Relaxed structures: IrSb

The crystal structure of IrSb was changed from P63/mmc to rocksalt, wurtzite or zinc blende. The composition was held, and the atoms and the lattice relaxed within each structure's symmetry.

IrSb (P63/mmc), relaxed in r2SCAN (our DFT code):
{"group": "P6_3/mmc", "cell": {"a": 4.028, "c": 5.559}, "sites": [["Ir", "2a", 0, 0, 0], ["Sb", "2c", "1/3", "2/3", 0.25]]}

IrSb (P63/mmc), relaxed in LDA (GPAW):
{"group": "P6_3/mmc", "cell": {"a": 3.979, "c": 5.486}, "sites": [["Ir", "2a", 0, 0, 0], ["Sb", "2c", "1/3", "2/3", 0.25]]}

IrSb (P63/mmc), relaxed in TM (VASP):
{"group": "P6_3/mmc", "cell": {"a": 4.001, "c": 5.526}, "sites": [["Ir", "2a", 0, 0, 0], ["Sb", "2c", "1/3", "2/3", 0.25]]}

IrSb (P63/mmc), relaxed in r2SCAN+SOC (VASP):
{"group": "P6_3/mmc", "cell": {"a": 4.035, "c": 5.561}, "sites": [["Ir", "2a", 0, 0, 0], ["Sb", "2c", "1/3", "2/3", 0.25]]}

IrSb (Fm-3m), unstable to distortion according to a learned potential, relaxed in PBEsol (VASP):
{"group": "Fm-3m", "cell": {"a": 5.378}, "sites": [["Ir", "4a", 0, 0, 0], ["Sb", "4b", 0, 0, 0.5]]}

IrSb (Fm-3m), unstable to distortion according to a learned potential, relaxed in LDA (GPAW):
{"group": "Fm-3m", "cell": {"a": 5.328}, "sites": [["Ir", "4a", 0, 0, 0], ["Sb", "4b", 0, 0, 0.5]]}

IrSb (Fm-3m), unstable to distortion according to a learned potential, relaxed in TM (VASP):
{"group": "Fm-3m", "cell": {"a": 5.362}, "sites": [["Ir", "4a", 0, 0, 0], ["Sb", "4b", 0, 0, 0.5]]}

IrSb (Fm-3m), unstable to distortion according to a learned potential, relaxed in r2SCAN+SOC (VASP):
{"group": "Fm-3m", "cell": {"a": 5.417}, "sites": [["Ir", "4a", 0, 0, 0], ["Sb", "4b", 0, 0, 0.5]]}

IrSb (P63mc), unstable to distortion according to a learned potential, relaxed in PBEsol (VASP):
{"group": "P6_3mc", "cell": {"a": 3.863, "c": 7.53}, "sites": [["Ir", "2b", "1/3", "2/3", 0.0165], ["Sb", "2b", "1/3", "2/3", 0.3595]]}

IrSb (P63mc), unstable to distortion according to a learned potential, relaxed in LDA (GPAW):
{"group": "P6_3mc", "cell": {"a": 3.829, "c": 7.44}, "sites": [["Ir", "2b", "1/3", "2/3", 0.0163], ["Sb", "2b", "1/3", "2/3", 0.3597]]}

IrSb (P63mc), unstable to distortion according to a learned potential, relaxed in r2SCAN+SOC (VASP):
{"group": "P6_3mc", "cell": {"a": 3.911, "c": 7.511}, "sites": [["Ir", "2b", "1/3", "2/3", 0.015], ["Sb", "2b", "1/3", "2/3", 0.361]]}

IrSb (F-43m), relaxed in PBEsol (VASP):
{"group": "F-43m", "cell": {"a": 5.849}, "sites": [["Ir", "4a", 0, 0, 0], ["Sb", "4d", 0.25, 0.25, 0.75]]}

IrSb (F-43m), relaxed in LDA (GPAW):
{"group": "F-43m", "cell": {"a": 5.789}, "sites": [["Ir", "4a", 0, 0, 0], ["Sb", "4d", 0.25, 0.25, 0.75]]}

IrSb (F-43m), relaxed in TM (VASP):
{"group": "F-43m", "cell": {"a": 5.841}, "sites": [["Ir", "4a", 0, 0, 0], ["Sb", "4d", 0.25, 0.25, 0.75]]}

IrSb (F-43m), relaxed in r2SCAN+SOC (VASP):
{"group": "F-43m", "cell": {"a": 5.88}, "sites": [["Ir", "4a", 0, 0, 0], ["Sb", "4d", 0.25, 0.25, 0.75]]}
